Crystal record: Ta5Mn (Cmmm)

Ta5Mn was modelled from Cr5Mn (Cmmm) by replacing Cr by Ta.

The geometry is from r2SCAN (VASP, 500 eV cutoff) under symmetry constraints. Single-point runs followed with RPA@r2SCAN (VASP). Values from PBEsol (VASP) and the machine-learned potential PET-OMat-S follow a separate relaxation.

Computing times, on virtual CPUs of a shared Intel Xeon server
Method | k-points | One run
r2SCAN (VASP) | 11×11×14 | not given
r2SCAN (GPAW) | 11×11×14 | 12 min on 8 CPUs
PBEsol (VASP) | 11×11×14 | not given
mBEEF (VASP) | 11×11×14 | not given
RPA@r2SCAN (VASP) | n/a | not given
PET-OMat-S | n/a | under 1 s on 1 CPU
One run is the wall time to compute the 6-atom cell from scratch, at fixed geometry with those k-points, plus any analysis of its bands, orbitals and charges, which differs between methods. The RPA's time for a cell covers about twenty starts of its program, on the primitive cell and several k-meshes, which count as one run.

The properties listed below are for a state with no moment on Mn. The formation energy's elemental references include antiferromagnetic fcc Mn. The RPA's numerical error is about 5 meV per atom in a crystal with a clear gap and 15 in one without, or at times three times that, so it doesn't resolve smaller differences. Its formation energies count from magnetic elements whose own energies can be 0.1 to 0.2 eV per atom off. The density of states is a broadened average over interpolated bands, and can be 20% or more from the value at the Fermi level itself. A review of the runs doubts the formation energy from r2SCAN (VASP) and mBEEF (VASP), as a missing or small moment may come from starting with too little spin, or none.

The crystal is orthorhombic (Cmmm). Its primitive cell in extended XYZ format, in Å:
6
Lattice="2.3096 -6.7998 0 2.3096 6.7998 0 0 0 3.2137" pbc="T T T"
Ta 0 0 0
Ta 2.31 -2.098 0
Ta 2.31 2.098 0
Ta 2.31 -4.498 1.607
Ta 2.31 4.498 1.607
Mn 2.31 0 1.607

Property | r2SCAN | PBEsol | RPA@r2SCAN | PET-OMat-S
Formation energy (eV/atom) | 0.046 | −0.021 | −0.007 | −0.028
Volume per atom (Å³) | 16.82 | 16.44 | n/a | 17.03
Bulk modulus (GPa) | n/a | n/a | n/a | 196
Density of states within 0.4 eV of E_F (states/eV per atom) | 0.94 | 0.99 | n/a | n/a

It has no band gap in r2SCAN, and the states at the Fermi level are mainly Ta d.

At 0 K, PET-OMat-S finds no imaginary vibration in a supercell of 24 atoms. In r2SCAN it is unstable against its elements.